Relaxed structures: Ag2ZnBr2I2

In Ag2ZnBr2I2, every Ag atom was replaced by Li, Na, Cu or Au. Each began in the structure of Ag2ZnBr2I2, and the atoms and the lattice relaxed within its symmetry.

Ag2ZnBr2I2 (P1), relaxed in PBEsol:
7
Lattice="5.8981 -0.0079 -0.0065 -0.0205 6.0747 0.0216 -2.8755 -2.8898 6.0911" pbc="T T T"
Ag 0.014 0.05 0.027
Br 1.639 4.541 1.452
I 4.188 1.511 1.603
Ag 0.04 3.091 3.065
I -1.453 -1.142 4.459
Br 1.529 1.528 4.65
Zn 0.067 0.228 6.072

Li2ZnBr2I2 (P1), relaxed in r2SCAN:
7
Lattice="5.9084 -0.0067 0.0049 -0.0193 6.0373 -0.0007 -2.8694 -2.8952 6.13" pbc="T T T"
Li 5.856 5.912 0.018
Br 1.532 4.522 1.418
I 4.316 1.595 1.583
Li 0.211 3.115 3.063
I -1.439 -1.256 4.535
Br 1.451 1.612 4.698
Zn 0.041 0.2 6.112

Na2ZnBr2I2 (P1), relaxed in r2SCAN:
7
Lattice="6.349 -0.0355 0.061 -0.0483 6.4914 -0.0628 -3.0101 -3.16 6.3775" pbc="T T T"
Na 6.271 6.345 0.042
Br 1.822 4.821 1.39
I 4.411 1.764 1.626
Na 0.264 3.262 3.166
I -1.45 -1.201 4.742
Br 1.575 1.464 4.922
Zn 0.104 0.156 6.348

Na2ZnBr2I2 (P1), relaxed in HSE06:
7
Lattice="6.4142 -0.0178 0.0731 -0.0319 6.5027 0.0131 -3.0395 -3.0985 6.5741" pbc="T T T"
Na 6.343 6.404 0.112
Br 1.791 4.776 1.439
I 4.502 1.805 1.689
Na 0.244 3.29 3.315
I -1.375 -1.164 4.952
Br 1.575 1.6 5.19
Zn 0.126 0.229 6.597

Cu2ZnBr2I2 (P1), relaxed in r2SCAN:
7
Lattice="5.7267 0.0032 -0.0181 -0.009 5.8531 0.0171 -2.8093 -2.7935 5.9226" pbc="T T T"
Cu 5.717 -0.002 -0.002
Br 1.435 4.402 1.425
I 4.264 1.476 1.543
Cu 0.07 3.01 2.963
I -1.435 -1.294 4.358
Br 1.46 1.633 4.489
Zn 0.04 0.226 5.899

Cu2ZnBr2I2 (P1), relaxed in HSE06:
7
Lattice="5.814 0.0023 -0.0157 -0.01 5.9181 0.0291 -2.8489 -2.8122 5.9965" pbc="T T T"
Cu 5.806 0.004 -0.001
Br 1.453 4.424 1.426
I 4.333 1.509 1.555
Cu 0.07 3.048 3.01
I -1.429 -1.293 4.428
Br 1.459 1.668 4.582
Zn 0.044 0.236 5.982

Na2ZnBr2I2 (P1), held on the lattice of Ag2ZnBr2I2, relaxed in PBEsol:
7
Lattice="5.8981 -0.008 -0.0065 -0.0206 6.0747 0.0215 -2.8754 -2.8898 6.0912" pbc="T T T"
Na 5.382 5.661 0.251
Br 1.944 4.879 1.231
I 4.226 1.87 1.735
Na 0.583 3.435 3.142
Br 1.445 1.133 4.372
I -1.626 -1.274 4.606
Zn -0.053 0.169 6.007

Na2ZnBr2I2 (P1), held on the lattice of Ag2ZnBr2I2, relaxed in r2SCAN:
7
Lattice="6.011 -0.0113 -0.0031 -0.0243 6.2001 -0.0013 -2.9253 -2.9711 6.1881" pbc="T T T"
Na 5.803 6.043 0.062
Br 1.843 4.795 1.379
I 4.174 1.702 1.701
Na 0.338 3.25 3.091
I -1.543 -1.166 4.582
Br 1.517 1.302 4.635
Zn 0.001 0.189 6.149

Na2ZnBr2I2 (P1), held on the lattice of Ag2ZnBr2I2, relaxed in HSE06:
7
Lattice="6.1061 -0.0033 -0.0094 -0.0163 6.2261 0.0386 -2.982 -2.9479 6.3142" pbc="T T T"
Na 5.99 6.14 0.066
Br 1.826 4.733 1.447
I 4.227 1.661 1.697
Na 0.246 3.232 3.173
I -1.519 -1.086 4.669
Br 1.538 1.421 4.832
Zn 0.017 0.235 6.301
